NiZnGeO4 (Pnma)

The starting structure is that of MgMnGeO4 (Pnma), with Mn replaced by Ni, and Mg replaced by Zn.

Method
VASP relaxed the atoms and the lattice in PBE+U, with PBE PAW potentials (O, Ni_pv, Zn, Ge_d), a 520 eV cutoff, Gaussian smearing of 0.05 eV, U = 6.2 eV on Ni d and 2×4×5 k-points along the computed cell's own vectors. r2SCAN was run once at that geometry, with no U, from the same starting spins. The spins are collinear and spin–orbit coupling is left out, so no moment has an orbital part. An atom's moment is the part within a sphere round it, so the atoms' moments needn't add up to the cell's. In a test, such moments on V to Ni lay typically 0.2 to 0.4 μB from measured ordered moments. In a test, a search of spin orders like the one below ended with antiparallel spins for three in four known antiferromagnets, and with parallel ones for seven in eight ferromagnets.

Computing times, on virtual CPUs of a shared server
Method | k-points | Work | Runs | Total CPU time
PBE+U (VASP) | 2×4×5 | 1 cell of 28 atoms, relaxed | 6 | 4.8 h
r2SCAN (VASP) | 2×4×5 | 1 cell of 28 atoms, fixed geometry | 1 | 93 min
A total includes any relaxation, mostly from another method's geometry, and further runs for band edges, spin states, other properties or references, whose cells and meshes can differ.

The PBE+U formation energy is against the pure elements, each relaxed by the same method but with no U on Ni. It includes the fitted corrections of Wang et al. (2021) that the Materials Project uses: −0.687 eV for each O and −2.541 eV for each Ni. In a test on known compounds, such values lay typically 0.05 eV per atom from measured enthalpies, and over 0.18 in one case of ten. It doesn't show whether the crystal is stable against other compounds.

Results
Property | Method and value
Net spin moment of the 28-atom cell | PBE+U gives 0.00 μB, r2SCAN gives 0.00 μB
Formation energy | PBE+U gives −1.760 eV/atom
Volume | PBE+U gives 11.29 Å³ per atom

In PBE+U the state given has antiparallel spins that cancel, and a gap at the computed k-points. Its spins started with sizes of 3 μB on Ni. The crystal was first relaxed from a start with parallel spins, and two other patterns of signs were then tried at that geometry. The lower lay 8 meV per atom of Ni below the first state, so it was relaxed in its turn and is the one given. The first had parallel spins, with a net moment of 8.00 μB for this cell. So small a difference leaves the true order open. The relaxation kept the symmetry of the atoms and their starting spins. Any distortions of under 0.02 Å were then averaged out.

Structure
The crystal is orthorhombic (Pnma). Its 28-atom cell in POSCAR format:
NiZnGeO4
1.0
10.418 0 0
0 6.0821 0
0 0 4.9893
O Ni Zn Ge
16 4 4 4
Direct
0.9406 0.75 0.7179
0.4406 0.75 0.7821
0.0594 0.25 0.2821
0.5594 0.25 0.2179
0.596 0.75 0.2916
0.096 0.75 0.2084
0.404 0.25 0.7084
0.904 0.25 0.7916
0.6678 0.9795 0.7672
0.1678 0.5205 0.7328
0.3322 0.4795 0.2328
0.8322 0.0205 0.2672
0.3322 0.0205 0.2328
0.8322 0.4795 0.2672
0.6678 0.5205 0.7672
0.1678 0.9795 0.7328
0.7734 0.75 0.4959
0.2734 0.75 0.0041
0.2266 0.25 0.5041
0.7266 0.25 0.9959
0.5 0 0.5
0 0.5 0
0.5 0.5 0.5
0 0 0
0.5977 0.75 0.9383
0.0977 0.75 0.5617
0.4023 0.25 0.0617
0.9023 0.25 0.4383

Spin moments in μB, in the same order of atoms:
PBE+U: 0.02 −0.02 0.02 −0.02 0.02 −0.02 0.02 −0.02 0.00 0.00 0.00 0.00 0.00 0.00 0.00 0.00 1.80 −1.80 1.80 −1.80 0.00 0.00 0.00 0.00 0.00 0.00 0.00 0.00
r2SCAN: 0.03 −0.03 0.03 −0.03 0.04 −0.04 0.04 −0.04 −0.01 0.01 −0.01 0.01 −0.01 0.01 −0.01 0.01 1.69 −1.69 1.69 −1.69 0.00 0.00 0.00 0.00 0.00 0.00 0.00 0.00